Relaxed structures from a DFT study of interstitial Ta in Y3Al5O12 (Ia-3d)

They can include metastable forms and reference structures, such as a clean host or a free molecule. Learned potentials proposed many of the starting structures, and made any amorphous part.

A periodic cell (Al20O48TaY12, charge +3), relaxed in DD-RSH-CAM:
81
Lattice="6.0052 6.0052 -6.0052 6.0052 6.0052 6.0052 6.0052 -6.0052 -6.0052" pbc="T T T"
O 11.619 0.628 -10.252
Al 10.873 -0.872 -9.789
O 13.129 2.137 -8.69
O 9.455 1.352 -8.358
Ta 11.376 1.395 -8.16
O 8.343 3.395 -7.207
Al 11.242 4.007 -7.087
O 7.827 -0.347 -6.601
O 10.246 5.396 -6.594
O 6.603 -4.15 -6.376
O 11.056 2.412 -6.391
O 12.666 4.421 -6.257
Y 14.863 4.487 -6.098
Al 9.037 -1.484 -6.027
Y 8.927 1.527 -5.883
Al 8.856 4.481 -5.948
Al 12.156 6.154 -5.848
O 6.611 1.791 -5.671
O 10.248 -0.336 -5.429
O 7.772 5.724 -5.445
O 13.865 6.487 -5.351
O 5.413 4.286 -5.319
O 8.443 -2.642 -4.801
O 14.345 2.587 -4.821
O 9.452 3.433 -4.698
Y 6.07 -2.897 -4.521
Al 6.09 2.874 -4.466
Y 12.061 3.026 -4.447
O 6.36 -0.551 -4.243
O 12.347 0.606 -4.218
O 11.735 5.472 -4.156
O 15.244 4.705 -3.72
O 8.635 1.171 -3.56
O 9.436 7.195 -3.615
O 4.789 2.453 -3.376
O 13.206 8.45 -3.36
O 7.252 3.511 -3.334
Y 4.455 0.141 -3.204
Y 7.711 5.837 -3.149
Al 7.473 -0.022 -2.986
Y 10.473 -0.028 -3
Al 9.046 2.958 -2.952
Al 14.936 2.984 -2.997
Al 10.596 6.026 -2.964
Y 13.629 6.049 -2.954
Al 9.02 8.964 -3.016
O 4.778 -2.344 -2.686
O 10.819 2.39 -2.642
O 13.22 3.604 -2.612
O 8.575 -1.272 -2.429
O 2.63 1.217 -2.386
O 9.468 4.794 -2.369
O 5.658 5.289 -2.194
O 6.302 0.572 -1.791
O 11.708 6.656 -1.777
Y 6.037 2.936 -1.494
Al 11.996 3.04 -1.504
Y 12.005 9 -1.518
O 8.455 2.628 -1.198
O 3.611 3.374 -1.225
O 9.577 8.645 -1.225
O 10.224 0.322 -0.577
O 7.745 6.312 -0.603
O 11.421 4.255 -0.381
Al 12.03 0.142 -0.083
Y 3.029 1.544 -0.007
Al 9.088 1.535 0.031
Y 9.053 4.504 -0.04
Al 12.028 6.007 -0.048
Al 8.941 7.496 -0.048
Al 6.052 5.883 0.12
O 6.556 4.167 0.331
O 5.381 1.783 0.377
O 10.207 6.412 0.549
O 9.625 2.708 1.219
Al 5.979 2.997 1.513
O 8.614 4.85 2.389
O 4.788 3.604 2.648
Al 8.926 3.093 2.949
Al 7.48 6.029 3.021
O 6.347 5.419 4.235

A periodic cell (Al20O48TaY12, charge +2, net moment 1 μB), relaxed in DD-RSH-CAM:
81
Lattice="6.0052 6.0052 -6.0052 6.0052 6.0052 6.0052 6.0052 -6.0052 -6.0052" pbc="T T T"
O 11.705 0.535 -10.261
O 9.595 -1.331 -9.586
Al 10.6 0.001 -9.006
O 13.228 2.35 -8.651
O 9.385 1.143 -8.463
Al 12.017 2.942 -7.531
O 8.449 3.325 -7.257
O 7.829 -0.436 -6.639
O 6.619 -4.29 -6.382
O 11.416 1.761 -6.379
O 12.627 4.142 -6.393
Y 14.875 4.519 -6.343
Al 6.05 -0.058 -6.051
Y 9.055 1.411 -6.109
Al 9.166 4.437 -6.125
Al 8.986 -1.549 -5.944
O 6.675 1.739 -5.819
O 7.723 5.348 -5.48
O 10.22 -0.412 -5.4
O 13.84 6.297 -5.392
Ta 7.032 3.452 -4.871
O 8.363 -2.711 -4.788
O 9.646 3.353 -4.81
Y 6.013 -3.049 -4.513
Y 11.922 2.991 -4.536
O 12.408 0.587 -4.252
Al 4.621 3.388 -4.34
O 11.681 5.349 -4.265
O 6.385 -0.596 -4.249
O 9.371 7.112 -3.688
O 8.656 1.243 -3.603
O 13.241 8.372 -3.428
Al 7.518 0.012 -3.07
Y 10.52 -0.038 -3.091
O 7.5 3.66 -3.068
Al 10.556 5.95 -3.058
Y 4.522 -0.053 -3.007
O 4.576 2.203 -3.05
Y 13.557 5.933 -3.044
Al 15.028 8.965 -3.039
Al 9.17 2.959 -2.82
Y 7.56 6.04 -2.841
Al 2.867 2.786 -2.725
O 13.235 3.517 -2.704
O 4.808 -2.453 -2.635
O 10.863 2.35 -2.635
O 8.648 -1.242 -2.53
O 2.503 1.075 -2.312
O 9.505 4.782 -2.324
O 11.708 6.541 -1.88
O 6.439 0.535 -1.797
O 5.672 5.421 -1.759
Y 11.903 8.857 -1.671
Y 6.049 2.946 -1.526
Al 12.055 2.946 -1.498
O 9.588 8.547 -1.373
O 8.5 2.587 -1.13
O 3.499 3.286 -1.102
O 10.185 0.348 -0.651
O 4.264 -0.363 -0.625
O 7.833 6.37 -0.566
O 11.486 4.15 -0.372
Al 11.925 0.009 -0.113
Al 9.121 7.454 -0.086
Al 6.042 -0.006 -0.019
Y 2.994 1.428 0.035
Y 9.047 4.465 0.023
Al 6.028 5.965 0.008
Al 9.039 1.458 0.063
O 11.245 10.162 0.11
O 5.457 1.747 0.319
O 6.627 4.189 0.331
O 10.293 6.326 0.531
O 8.905 8.711 1.142
O 9.657 2.595 1.237
Al 6.039 2.964 1.43
O 8.667 4.752 2.379
O 4.774 3.519 2.517
Al 2.999 2.935 2.904
Al 7.472 5.895 2.973
O 6.305 5.339 4.145

A periodic cell (Al20O48TaY12, charge +1, net moment 2 μB), relaxed in DD-RSH-CAM:
81
Lattice="6.0052 6.0052 -6.0052 6.0052 6.0052 6.0052 6.0052 -6.0052 -6.0052" pbc="T T T"
O 11.673 0.549 -10.254
Al 10.595 -0.03 -9.006
O 13.249 2.363 -8.648
O 9.397 1.139 -8.478
Al 12.028 2.947 -7.54
O 8.528 3.324 -7.306
O 7.848 -0.46 -6.657
O 6.601 -4.297 -6.37
O 11.443 1.759 -6.387
O 12.627 4.154 -6.405
Y 14.884 4.53 -6.358
Y 9.079 1.421 -6.143
Al 9.079 4.426 -6.072
Al 8.991 -1.547 -5.921
O 6.742 1.661 -5.871
O 10.22 -0.399 -5.39
O 7.715 5.39 -5.393
O 13.849 6.305 -5.408
O 8.366 -2.71 -4.771
Ta 6.868 3.284 -4.78
O 9.691 3.339 -4.815
Y 11.933 3.002 -4.551
Y 6.025 -3.048 -4.511
O 6.38 -0.604 -4.257
Al 4.529 3.351 -4.301
O 11.701 5.36 -4.271
O 12.41 0.573 -4.25
O 9.397 7.127 -3.674
O 8.602 1.291 -3.635
O 15.54 4.659 -3.536
O 13.252 8.385 -3.442
Al 7.502 0.031 -3.087
Y 10.514 -0.007 -3.085
Al 10.587 5.973 -3.058
Y 4.507 -0.066 -2.996
O 4.467 2.157 -3.002
O 7.573 3.791 -3.031
Y 13.569 5.941 -3.049
Al 9.183 3.011 -2.854
Y 7.565 6.012 -2.904
O 4.834 -2.455 -2.661
O 13.206 3.505 -2.689
O 10.859 2.331 -2.65
Al 2.816 2.768 -2.643
O 8.654 -1.209 -2.545
O 2.443 1.055 -2.258
O 9.592 4.793 -2.302
O 11.737 6.556 -1.889
O 6.421 0.525 -1.807
O 5.668 5.432 -1.752
Y 6.068 2.968 -1.614
Y 11.97 8.918 -1.646
Al 12.03 2.926 -1.492
O 9.615 8.566 -1.379
O 8.522 2.586 -1.153
O 3.482 3.28 -1.066
O 10.195 0.359 -0.667
O 4.232 -0.395 -0.6
O 7.846 6.367 -0.582
O 11.491 4.142 -0.37
Al 11.939 -0.02 -0.073
Al 12.067 5.931 -0.067
Al 9.13 7.458 -0.111
Al 6.028 -0.006 -0.027
Al 9.047 1.466 0.048
Y 9.052 4.471 -0.001
Al 6.046 5.962 -0.002
Y 3.008 1.407 0.062
O 11.197 10.196 0.161
O 5.456 1.745 0.302
O 6.634 4.185 0.309
O 10.303 6.332 0.509
O 8.86 8.712 1.11
O 9.662 2.603 1.223
Al 6.042 2.962 1.411
O 8.671 4.762 2.361
O 4.793 3.533 2.514
Al 3.022 2.938 2.908
Al 9.045 2.963 2.952
Al 7.463 5.875 2.977
O 6.302 5.312 4.153

A periodic cell (Al20O48TaY12, net moment 1 μB), relaxed in DD-RSH-CAM:
81
Lattice="6.0052 6.0052 -6.0052 6.0052 6.0052 6.0052 6.0052 -6.0052 -6.0052" pbc="T T T"
O 11.722 0.378 -10.219
Al 10.517 -0.027 -8.997
O 13.207 2.643 -8.725
O 9.381 1.197 -8.425
Al 11.994 3.034 -7.51
O 8.377 3.347 -7.208
O 7.816 -0.371 -6.594
O 11.427 1.803 -6.377
O 12.637 4.202 -6.36
O 6.377 -4.198 -6.29
Al 9.037 -1.507 -6.016
Y 9.006 1.5 -6.003
Al 9.033 4.497 -6.049
Y 14.989 4.511 -5.992
Al 12.049 5.972 -6.012
Al 11.967 -0.005 -5.942
O 6.624 1.796 -5.654
O 7.814 5.706 -5.667
O 10.198 -0.353 -5.363
O 13.791 6.36 -5.403
O 8.622 -2.717 -4.799
O 14.404 2.667 -4.795
O 9.598 3.377 -4.81
Y 5.675 -2.657 -4.507
Al 6.012 2.993 -4.523
Y 12.014 3.002 -4.505
Ta 7.567 7.435 -4.491
O 6.416 -0.516 -4.24
O 12.348 0.612 -4.212
O 11.639 5.424 -4.204
O 8.659 1.224 -3.608
O 15.368 4.816 -3.643
O 4.799 2.438 -3.396
O 7.239 3.535 -3.387
O 13.217 8.392 -3.359
O 9.313 7.205 -3.338
Y 4.503 -0.008 -3.083
Al 15.021 3.049 -3.065
Al 7.527 0.03 -3.002
Y 10.505 0.025 -3.016
Al 9.05 2.962 -2.999
Al 10.518 5.983 -2.962
Y 13.515 6.011 -3.008
Al 14.966 9.001 -2.973
Al 9.082 -2.908 -2.914
O 10.817 2.373 -2.65
O 13.214 3.587 -2.633
Y 7.51 5.65 -2.58
O 4.701 -2.395 -2.542
O 2.616 1.227 -2.516
O 8.679 -1.162 -2.416
O 9.482 4.698 -2.384
O 6.396 0.586 -1.795
O 11.67 6.64 -1.804
O 5.531 5.394 -1.689
Y 6.059 2.967 -1.5
Al 11.984 3.019 -1.499
Y 12.028 8.993 -1.503
O 3.616 3.472 -1.311
O 8.431 2.607 -1.211
O 9.585 8.694 -1.17
O 4.305 -0.46 -0.624
O 10.175 0.329 -0.587
O 11.41 4.311 -0.466
O 7.781 6.399 -0.484
Y 3.335 1.503 -0.414
Al 11.92 -0.075 -0.087
Al 8.987 1.483 0
Al 12.02 6.057 -0.036
Al 9.01 7.54 0.022
Y 9.013 4.506 0.07
O 11.43 10.184 0.324
O 5.462 1.775 0.375
O 6.569 4.212 0.4
O 10.236 6.431 0.569
O 9.535 2.597 1.235
Al 6.01 2.996 1.519
O 8.584 4.78 2.429
O 4.826 3.586 2.678
Al 7.476 6.004 2.98
O 6.324 5.427 4.173

A periodic cell (Al20O48TaY12, charge +3, net moment 2 μB), relaxed in DD-RSH-CAM:
81
Lattice="6.0052 6.0052 -6.0052 6.0052 6.0052 6.0052 6.0052 -6.0052 -6.0052" pbc="T T T"
O 11.595 0.634 -10.245
Al 10.853 -0.862 -9.717
O 13.232 2.212 -8.836
O 9.383 1.339 -8.402
Ta 11.377 1.456 -8.258
O 8.35 3.399 -7.192
Al 11.237 3.931 -7.074
O 7.831 -0.34 -6.599
O 10.26 5.352 -6.62
O 6.597 -4.142 -6.361
O 11.132 2.278 -6.407
O 12.656 4.386 -6.259
Al 9.078 -1.461 -6.08
Y 14.864 4.49 -6.082
Y 8.922 1.537 -5.918
Al 8.852 4.492 -5.93
Al 12.142 6.13 -5.869
O 6.591 1.802 -5.681
O 10.312 -0.302 -5.532
O 7.778 5.739 -5.422
O 13.852 6.477 -5.368
O 5.394 4.313 -5.283
O 8.487 -2.587 -4.841
O 14.335 2.582 -4.802
O 9.505 3.423 -4.721
Y 6.149 -2.812 -4.556
Al 6.078 2.889 -4.471
Y 12.06 3.023 -4.433
O 6.356 -0.529 -4.251
O 12.355 0.565 -4.155
O 11.724 5.448 -4.168
O 15.23 4.693 -3.711
O 8.643 1.175 -3.589
O 9.482 7.214 -3.639
O 4.787 2.434 -3.38
O 7.254 3.519 -3.358
O 13.18 8.44 -3.348
Y 4.457 0.142 -3.185
Y 7.663 5.952 -3.096
Al 7.479 -0.005 -2.993
Al 9.034 2.986 -2.971
Al 14.934 2.972 -2.992
Al 10.586 6.018 -2.978
Y 13.619 6.045 -2.958
Al 9.002 8.974 -3.029
Y 10.467 -0.007 -2.945
O 4.807 -2.415 -2.694
O 10.808 2.398 -2.637
O 13.216 3.586 -2.606
O 8.585 -1.245 -2.424
O 2.635 1.204 -2.363
O 9.433 4.819 -2.362
O 5.629 5.275 -2.115
O 6.307 0.572 -1.798
O 11.696 6.653 -1.786
Y 6.05 2.941 -1.506
Al 11.989 3.035 -1.501
Y 11.987 9 -1.521
O 8.45 2.627 -1.214
O 3.621 3.364 -1.248
O 9.564 8.646 -1.216
O 10.221 0.331 -0.581
O 7.66 6.36 -0.566
O 11.422 4.274 -0.401
Al 12.016 6.028 -0.064
Al 12.025 0.138 -0.044
Al 9.075 1.536 0.024
Y 3.034 1.557 0.01
Y 9.056 4.494 -0.044
Al 8.923 7.504 -0.033
Al 6.105 5.807 0.235
O 5.373 1.769 0.36
O 6.6 4.12 0.368
O 10.179 6.401 0.543
O 9.611 2.716 1.202
Al 5.957 2.96 1.523
O 8.626 4.833 2.421
O 4.781 3.625 2.643
Al 8.908 3.059 2.945
Al 7.493 5.997 3.079
O 6.345 5.402 4.281

A periodic cell (Al20O48TaY12, charge +1), relaxed in DD-RSH-CAM:
81
Lattice="6.0052 6.0052 -6.0052 6.0052 6.0052 6.0052 6.0052 -6.0052 -6.0052" pbc="T T T"
O 11.657 0.593 -10.269
O 9.598 -1.35 -9.591
Al 10.586 -0.001 -9.008
O 13.219 2.343 -8.663
O 9.368 1.145 -8.462
Al 12.018 2.934 -7.532
O 8.419 3.353 -7.205
O 7.816 -0.474 -6.65
O 6.615 -4.276 -6.386
O 11.423 1.76 -6.378
O 12.634 4.138 -6.397
Y 14.905 4.506 -6.312
Al 9.165 4.474 -6.095
Al 8.993 -1.55 -5.952
Y 8.96 1.433 -6.042
O 6.664 1.692 -5.898
O 7.75 5.449 -5.476
O 10.213 -0.41 -5.394
O 13.847 6.293 -5.383
Ta 7.112 3.458 -4.884
O 8.366 -2.71 -4.792
O 9.657 3.373 -4.794
Y 6.001 -3.052 -4.515
Y 11.919 2.986 -4.544
O 12.408 0.584 -4.254
Al 4.728 3.388 -4.326
O 11.676 5.351 -4.278
O 6.386 -0.599 -4.243
O 9.367 7.109 -3.694
O 8.678 1.21 -3.575
O 13.237 8.385 -3.417
Y 10.524 -0.062 -3.09
Al 7.522 -0.006 -3.058
O 7.551 3.63 -3.064
Al 10.545 5.943 -3.071
Y 4.522 -0.044 -3.01
O 4.576 2.192 -3.041
Y 13.549 5.932 -3.031
Al 15.019 8.964 -3.021
Y 7.53 5.987 -2.915
Al 2.88 2.81 -2.765
Al 9.189 2.945 -2.808
O 13.234 3.526 -2.716
O 4.797 -2.457 -2.622
O 10.876 2.343 -2.634
O 8.646 -1.261 -2.514
O 2.498 1.094 -2.323
O 9.52 4.773 -2.318
O 11.695 6.522 -1.901
O 6.447 0.529 -1.793
O 5.666 5.43 -1.762
Y 6.065 2.954 -1.557
Y 11.893 8.849 -1.644
Al 12.062 2.955 -1.502
O 9.577 8.532 -1.371
O 8.511 2.58 -1.118
O 3.502 3.296 -1.119
O 4.274 -0.355 -0.634
O 10.186 0.356 -0.649
O 7.828 6.363 -0.577
O 11.476 4.149 -0.373
Al 11.929 0.004 -0.096
Al 12.049 5.947 -0.058
Al 9.111 7.446 -0.082
Al 6.049 -0.004 -0.022
Y 2.986 1.441 0.018
Y 9.033 4.469 0.016
Al 6.021 5.977 -0.002
Al 9.045 1.456 0.077
O 11.229 10.173 0.084
O 5.47 1.752 0.311
O 6.622 4.191 0.327
O 10.282 6.313 0.535
O 9.643 2.609 1.246
O 8.905 8.697 1.153
Al 6.037 2.967 1.431
O 8.664 4.755 2.396
O 4.769 3.515 2.517
Al 2.991 2.921 2.908
Al 7.472 5.905 2.978
O 6.311 5.35 4.149

A periodic cell (Al20O48TaY12, charge -1), relaxed in HSE06:
81
Lattice="6.0052 6.0052 -6.0052 6.0052 6.0052 6.0052 6.0052 -6.0052 -6.0052" pbc="T T T"
O 11.707 0.364 -10.225
Al 10.514 -0.032 -8.998
O 13.228 2.635 -8.7
O 9.382 1.198 -8.41
Al 11.999 3.036 -7.51
O 8.36 3.348 -7.204
O 7.811 -0.37 -6.604
O 11.412 1.806 -6.377
O 12.662 4.199 -6.354
O 6.362 -4.215 -6.318
Al 9.042 -1.501 -6.019
Al 11.978 -0.002 -5.958
Y 9.01 1.501 -6.007
Al 9.022 4.503 -6.04
Y 14.998 4.507 -5.991
Al 12.059 5.973 -6.007
O 6.636 1.792 -5.662
O 7.788 5.688 -5.648
O 10.205 -0.346 -5.356
O 13.8 6.351 -5.376
O 8.644 -2.687 -4.787
O 14.384 2.663 -4.793
O 9.607 3.374 -4.807
Y 5.66 -2.654 -4.504
Al 6.009 2.988 -4.532
Y 12.01 3.004 -4.505
O 6.414 -0.512 -4.239
O 12.351 0.628 -4.217
O 11.639 5.407 -4.2
O 15.362 4.811 -3.655
O 8.665 1.215 -3.63
O 4.784 2.427 -3.423
O 7.244 3.52 -3.408
O 9.321 7.221 -3.345
O 13.225 8.38 -3.347
Al 15.016 3.038 -3.054
Y 4.505 0.03 -3.034
Al 7.535 0.02 -3.004
Y 10.508 0.016 -3.018
Al 9.041 2.957 -3.001
Al 10.512 5.992 -2.965
Y 13.515 6.006 -3.002
Al 14.968 9.009 -2.972
Al 9.089 9.088 -2.916
O 10.814 2.355 -2.658
O 13.209 3.604 -2.632
Y 7.509 5.66 -2.647
O 4.691 -2.387 -2.522
O 2.593 1.238 -2.498
O 8.687 -1.167 -2.397
O 9.491 4.689 -2.385
O 6.427 0.582 -1.779
O 11.668 6.655 -1.805
O 5.525 5.392 -1.687
Y 6.036 2.969 -1.505
Al 11.975 3.02 -1.502
Y 12.027 8.995 -1.502
O 3.619 3.489 -1.32
O 8.428 2.59 -1.221
O 9.616 8.69 -1.163
O 4.322 -0.486 -0.617
O 10.174 0.323 -0.607
O 11.395 4.322 -0.481
O 7.772 6.413 -0.508
Y 3.366 1.5 -0.375
Al 11.927 -0.079 -0.082
Al 8.988 1.477 0.001
Y 8.981 4.507 0.034
Al 12.011 6.054 -0.031
Al 9.008 7.536 0.021
O 11.405 10.177 0.32
O 5.492 1.765 0.406
O 6.585 4.224 0.413
O 10.232 6.424 0.581
O 9.523 2.598 1.236
Ta 1.523 1.498 1.484
Al 6.025 3.001 1.527
O 8.59 4.782 2.42
O 4.838 3.607 2.681
Al 7.479 6.006 2.979
O 6.326 5.402 4.168

A periodic cell (Al20O48TaY12, charge -1), relaxed in DD-RSH-CAM:
81
Lattice="6.0052 6.0052 -6.0052 6.0052 6.0052 6.0052 6.0052 -6.0052 -6.0052" pbc="T T T"
O 11.711 0.354 -10.223
Al 10.518 -0.034 -9.001
O 13.225 2.648 -8.705
O 9.38 1.193 -8.427
Al 12.002 3.038 -7.512
O 8.372 3.345 -7.204
O 7.816 -0.366 -6.587
O 11.429 1.811 -6.375
O 12.65 4.199 -6.351
O 6.341 -4.212 -6.315
Al 9.044 -1.502 -6.016
Al 11.978 -0.001 -5.958
Y 9.01 1.501 -6.007
Al 9.02 4.503 -6.043
Y 14.997 4.507 -5.99
Al 12.06 5.971 -6.005
O 6.622 1.795 -5.662
O 7.788 5.689 -5.663
O 10.205 -0.343 -5.368
O 13.801 6.351 -5.389
O 8.658 -2.686 -4.785
O 14.397 2.663 -4.794
O 9.59 3.371 -4.812
Y 5.659 -2.65 -4.505
Al 6.009 2.99 -4.532
Y 12.011 3.004 -4.505
O 6.407 -0.499 -4.234
O 12.351 0.613 -4.216
O 11.642 5.422 -4.195
O 8.665 1.212 -3.616
O 15.36 4.812 -3.643
O 4.788 2.442 -3.421
O 7.238 3.506 -3.399
O 9.319 7.219 -3.328
O 13.223 8.394 -3.347
Al 15.015 3.04 -3.055
Y 4.506 0.029 -3.028
Al 7.535 0.018 -3.004
Y 10.508 0.016 -3.018
Al 9.04 2.956 -3.001
Al 10.51 5.993 -2.961
Y 13.515 6.006 -3.003
Al 14.969 9.008 -2.972
Al 9.087 9.086 -2.917
O 10.813 2.367 -2.661
O 13.203 3.59 -2.635
Y 7.511 5.653 -2.639
O 4.693 -2.401 -2.524
O 2.598 1.234 -2.512
O 8.691 -1.167 -2.414
O 9.49 4.689 -2.397
O 6.425 0.568 -1.782
O 11.671 6.643 -1.804
O 5.527 5.404 -1.688
Y 6.03 2.965 -1.505
Al 11.971 3.018 -1.501
Y 12.027 8.995 -1.502
O 3.606 3.49 -1.318
O 8.439 2.596 -1.216
O 9.598 8.695 -1.161
O 4.32 -0.488 -0.603
O 10.17 0.32 -0.59
O 11.407 4.321 -0.479
O 7.778 6.406 -0.494
Y 3.373 1.5 -0.384
Al 11.927 -0.075 -0.08
Al 8.989 1.478 0.002
Y 8.986 4.507 0.034
Al 12.011 6.056 -0.031
Al 9.008 7.536 0.021
O 11.423 10.177 0.316
O 5.505 1.769 0.399
O 6.573 4.218 0.407
O 10.227 6.421 0.569
O 9.511 2.605 1.231
Ta 1.533 1.496 1.477
Al 6.025 3.001 1.526
O 8.593 4.787 2.432
O 4.84 3.59 2.684
Al 7.478 6.006 2.98
O 6.321 5.42 4.167

A periodic cell (Al20O48TaY12, charge +4, atomic moments summing to 0.8 μB), relaxed in r2SCAN:
81
Lattice="6.0052 6.0052 -6.0052 6.0052 6.0052 6.0052 6.0052 -6.0052 -6.0052" pbc="T T T"
O 11.645 0.801 -10.139
Al 10.796 -0.689 -9.632
O 13.194 2.522 -8.626
O 9.438 1.305 -8.443
Ta 11.369 1.614 -8.145
O 8.398 3.372 -7.24
O 7.789 -0.351 -6.622
O 6.595 -4.205 -6.433
O 11.35 1.615 -6.285
O 12.678 4.228 -6.234
Al 9.013 -1.505 -6.048
Al 9.018 4.501 -6.021
Y 8.925 1.506 -5.949
Y 14.94 4.486 -5.929
Al 11.986 6.006 -5.902
O 6.585 1.822 -5.651
O 10.22 -0.416 -5.371
O 7.775 5.644 -5.414
O 13.785 6.412 -5.377
O 5.362 4.416 -5.175
O 8.409 -2.646 -4.815
O 14.383 2.553 -4.777
O 9.612 3.377 -4.797
Y 6.08 -2.878 -4.715
Y 11.998 2.997 -4.522
Al 6.055 2.936 -4.442
O 6.349 -0.586 -4.302
O 11.659 5.399 -4.178
O 12.354 0.553 -4.117
O 8.665 1.246 -3.658
O 15.225 4.702 -3.659
O 9.396 7.208 -3.591
O 13.17 8.404 -3.364
O 4.815 2.368 -3.328
O 7.254 3.577 -3.334
Al 7.492 0.121 -3.182
Y 4.421 0.071 -3.083
Y 7.641 5.899 -3.06
Y 10.484 -0.01 -2.968
Al 14.918 2.94 -2.987
Al 9.048 3.003 -2.991
Al 10.548 6.003 -2.979
Y 13.548 6.011 -2.987
O 10.769 2.339 -2.652
O 13.19 3.59 -2.664
O 4.991 -2.417 -2.602
O 8.38 -1.261 -2.432
O 2.598 1.19 -2.358
O 9.427 4.772 -2.376
O 5.562 5.402 -2.01
Al 6.637 -1.857 -1.934
O 6.353 0.22 -1.843
O 11.653 6.668 -1.793
Al 11.974 2.996 -1.574
Y 6.001 3.019 -1.47
Y 12.002 8.992 -1.52
O 8.384 2.588 -1.225
O 3.603 3.363 -1.25
O 9.595 8.697 -1.206
O 4.23 -0.379 -0.597
O 7.714 6.348 -0.617
O 10.222 0.321 -0.55
O 11.389 4.242 -0.466
Al 12.053 0.073 -0.056
Al 11.97 6.024 -0.078
Y 3.031 1.491 -0.028
Al 9.012 1.505 0.026
Y 9.007 4.493 -0.034
Al 8.96 7.495 -0.038
Al 6.032 5.902 0.218
O 5.402 1.776 0.326
O 6.592 4.184 0.374
O 10.196 6.373 0.554
O 9.616 2.682 1.225
Al 5.955 2.976 1.5
O 8.63 4.793 2.42
O 4.761 3.625 2.639
Al 3.052 2.958 2.954
Al 8.871 3.042 2.951
Al 7.482 5.963 3.085
O 6.331 5.324 4.281

A periodic cell (Al20O48TaY12, charge +2, atomic moments summing to 0.8 μB), relaxed in r2SCAN:
81
Lattice="6.0052 6.0052 -6.0052 6.0052 6.0052 6.0052 6.0052 -6.0052 -6.0052" pbc="T T T"
O 11.679 0.6 -10.251
Al 10.576 -0.162 -9.116
O 13.29 2.356 -8.797
O 9.64 1.281 -8.466
Ta 11.566 1.962 -7.887
Al 11.631 4.365 -7.353
O 8.458 3.319 -7.268
O 7.889 -0.373 -6.695
O 6.66 -4.237 -6.436
Al 9.064 -1.547 -6.06
O 11.342 1.514 -6.078
O 12.828 4.407 -6.073
Al 9.002 4.419 -6.003
Y 15.075 4.487 -6.014
Y 8.981 1.454 -5.872
Al 12.218 6.136 -5.749
O 6.664 1.781 -5.646
O 7.851 5.625 -5.442
O 10.24 -0.498 -5.32
O 13.932 6.5 -5.306
O 8.466 -2.691 -4.867
O 14.47 2.56 -4.792
O 9.616 3.347 -4.763
Y 6.148 -2.906 -4.67
Al 6.066 2.999 -4.529
Y 12.07 2.965 -4.527
O 6.467 -0.585 -4.364
O 12.435 0.526 -4.148
O 11.713 5.468 -4.126
O 8.642 1.191 -3.586
O 15.383 4.734 -3.641
O 9.447 7.19 -3.646
O 4.858 2.379 -3.396
O 7.258 3.609 -3.385
O 13.296 8.378 -3.384
Y 4.485 0.134 -3.323
Al 7.562 -0.094 -3.08
Y 7.591 5.961 -3.085
Y 10.551 -0.031 -2.982
Al 9.048 2.98 -2.999
Y 13.581 6.006 -2.975
O 4.839 -2.234 -2.898
Al 10.555 6.017 -2.948
O 10.819 2.367 -2.663
O 13.273 3.572 -2.674
O 8.684 -1.276 -2.447
O 2.705 1.178 -2.376
O 9.423 4.781 -2.385
O 6.314 0.148 -1.83
O 5.645 5.339 -1.786
O 11.714 6.658 -1.792
Al 12.05 2.971 -1.57
Y 6.031 3.054 -1.535
Y 12.052 9.002 -1.509
O 8.402 2.589 -1.254
O 3.67 3.334 -1.264
O 9.629 8.625 -1.252
O 4.335 -0.582 -0.599
O 10.275 0.349 -0.634
O 7.754 6.369 -0.628
O 11.475 4.238 -0.486
Y 9.045 4.489 -0.08
Al 12.075 6.01 -0.096
Al 8.995 7.497 -0.071
Al 0.047 -0.009 -0.033
Y 3.076 1.455 -0.035
Al 9.118 1.528 -0.032
Al 6.051 5.834 0.165
O 5.466 1.773 0.31
O 6.683 4.143 0.369
O 11.449 10.222 0.382
O 10.255 6.369 0.476
O 9.688 2.688 1.149
Al 6.059 2.958 1.504
O 8.651 4.823 2.331
O 4.852 3.552 2.623
Al 8.995 3.078 2.892
Al 3.067 2.97 2.957
Al 9.019 8.971 2.985
Al 7.549 5.976 3.063
O 6.42 5.344 4.242
